Tetragonal NbRh2Zn from first principles

This crystal was modelled from MoRh2Zn (P4/mmm) by replacing Mo by Nb.

Method
r2SCAN: meta-GGA DFT (our DFT code), gave the structure
HSE06: hybrid DFT (our DFT code), relaxed for itself

Computing times, on virtual CPUs of a shared AMD EPYC server
Method | k-points | One run
r2SCAN (our DFT code) | 14×14×6 | 38 s on 1 CPU
r2SCAN+SOC (our DFT code) | 14×14×6 | 67 s on 1 CPU
HSE06 (our DFT code) | 11×11×5 | 24 s on 4 CPUs
HISS (our DFT code) | 11×11×5 | 27 s on 4 CPUs
RPA@r2SCAN (VASP) | n/a | not given
One run is the wall time to compute the 4-atom cell from scratch, at fixed geometry with those k-points, plus any analysis of its bands, orbitals and charges, which differs between methods. The RPA's time for a cell covers about twenty starts of its program, on the primitive cell and several k-meshes, which count as one run.

The plasma energy is the unscreened one, from the bands' slopes on the Fermi surface, which was sampled on a fine grid of its own, and not on the k-mesh. It is not the plasmon's energy, which is shifted by transitions between bands. Among metals that have been measured, Drude fits to optical data mostly come within 10% of such values for simple and noble metals. They are up to about 40% lower for transition metals and their compounds, and lower still for strongly correlated ones. The mean over directions is a root mean square. The product ρλ of resistivity and mean free path follows from the Fermi surface alone, which was sampled on a fine grid of its own, and not on the k-mesh. It assumes one mean free path λ for all electrons, and gives neither ρ nor λ by itself. The smaller it is, the less resistivity a thin film's or wire's surfaces add. As a guide to real films it is rough: among metals that have been measured, fits to resistivity against thickness match it for some, and are larger for most, at times tenfold. The mean over directions is a harmonic one. HSE06 tends to make a metal's bands too wide and its moments too large, so a GGA is often nearer to measurement.

Structure
{"space_group": "P4/mmm (No. 123)", "abc_angstrom": [2.942, 2.942, 6.714], "angles": [90, 90, 90], "sites": [["Zn", "1b", 0, 0, 0.5], ["Nb", "1a", 0, 0, 0], ["Rh", "2h", 0.5, 0.5, 0.2657]]}

Properties
Formation energy (eV/atom): r2SCAN gives −0.492, HSE06 gives −0.592
Volume per atom (Å³): r2SCAN gives 14.53, HSE06 gives 14.49
Drude plasma energy (mean over directions), in eV: r2SCAN gives 6.47
Resistivity times mean free path, ρλ (mean over directions), in 10⁻¹⁶ Ω m²: r2SCAN gives 6.76

It has no band gap in r2SCAN, and the states at the Fermi level are mainly Nb d and Rh d. It has none in HSE06 or HISS either. VdW-DF2 in the program VASP disagrees on the volume per atom, giving 16.13 Å³.

Stability
At 0 K, PBEsol in our DFT code finds an imaginary vibration in a supercell of 200 atoms, which may only come from too few k-points, though vdW-DF2 in the program VASP finds no imaginary vibration at the zone centre. The RPA's numerical error is about 5 meV per atom in a crystal with a clear gap and 15 in one without, or at times three times that, so it doesn't resolve smaller differences. In RPA@r2SCAN (VASP), at the r2SCAN geometry, this crystal's formation energy from the elements is −0.486 eV/atom.